Computed properties of Bi2VSbO8 (I-4)

This crystal was derived from Bi2VAsO8 (I-4; itself made from BiVO4 by substitution) by replacing As by Sb.

How was it computed?
The geometry is from PBE (Quantum ESPRESSO, 45 Ry cutoff) under symmetry constraints. Single-point runs followed with the hybrid HSEsol (VASP). Values from the machine-learned potential PET-OMAD-S follow a separate relaxation.

Computing times, on virtual CPUs of a shared server
Method | k-points | One run
PBE (Quantum ESPRESSO) | 5×5×5 | 2 min on 4 CPUs
LAK (VASP) | 5×5×5 | not given
HSEsol (VASP) | 3×3×3 | not given
PET-OMAD-S | n/a | under 1 s on 1 CPU
One run is the wall time to compute the 12-atom cell from scratch, at fixed geometry with those k-points, plus any analysis of its bands, orbitals and charges, which differs between methods.

The HSEsol k-mesh misses a band edge, which was reached by a step of 0.09 eV along the PBE bands. Spin-orbit coupling is left out of the properties listed below, though the crystal holds Bi. In PBE, the valence edge lies off the points of symmetry and was only roughly located, which at times puts the hole mass 10% or more off.

Where are the atoms?
data_Bi2VSbO8
_symmetry_space_group_name_H-M 'I-4'
_symmetry_Int_Tables_number 82
_cell_length_a 5.296
_cell_length_b 5.296
_cell_length_c 11.69
_cell_angle_alpha 90
_cell_angle_beta 90
_cell_angle_gamma 90
loop_
_atom_site_label
_atom_site_fract_x
_atom_site_fract_y
_atom_site_fract_z
O1 0.2702 0.3434 0.0803
O2 0.341 0.2679 0.3335
V1 0 0 0.5
Sb1 0.5 0 0.25
Bi1 0 0 0
Bi2 0 0.5 0.25

V has 4 O at 1.75 Å; Bi has 8 O at 2.39 to 2.58 Å; Sb has 4 O at 1.92 Å.

What does the calculation predict?
Property | Method and value
Band gap (eV) | PBE gives 2.39, HSEsol gives 3.50
Formation energy (eV/atom) | PBE gives −1.585
Volume per atom (Å³) | PBE gives 13.66, PET-OMAD-S gives 13.10
Harmonic-mean hole mass (m_e) | PBE gives 1.30

In PBE the gap is nearly direct; the valence edge is mainly O p.

What is known of its stability?
At 0 K, PET-OMAD-S finds it unstable against strain.